Relaxed structures: W2Pt4Ni3

In W2Pt4Ni3, a fraction x of the W atoms was replaced by Mo. Every composition used one cell of 9 atoms with 2 of these sites, and the atoms and the lattice relaxed.

MoWPt4Ni3 (Cm), relaxed in PBEsol:
{"group": "Cm", "cell": {"a": 8.572, "b": 3.77, "c": 7.96, "beta": 109.17}, "sites": [["Mo", "2a", 0.1739, 0.5, 0.2355], ["Ni", "2a", 0.1729, 0.5, 0.5549], ["Ni", "2a", 0.3269, 0, 0.4458], ["Ni", "2a", 0.4989, 0.5, 0.9987], ["Pt", "2a", 0.009, 0, 0.3347], ["Pt", "2a", 0.1645, 0.5, 0.8896], ["Pt", "2a", 0.3361, 0, 0.1103], ["Pt", "2a", 0.4906, 0.5, 0.6638], ["W", "2a", 0.3272, 0, 0.7666]]}

Mo2Pt4Ni3 (C2/m), relaxed in PBEsol:
{"group": "C2/m", "cell": {"a": 8.569, "b": 3.769, "c": 7.956, "beta": 109.34}, "sites": [["Mo", "4i", 0.1735, 0.5, 0.2343], ["Ni", "2a", 0, 0, 0], ["Ni", "4i", 0.1722, 0.5, 0.5546], ["Pt", "4i", 0.0096, 0, 0.3358], ["Pt", "4i", 0.1642, 0.5, 0.8897]]}
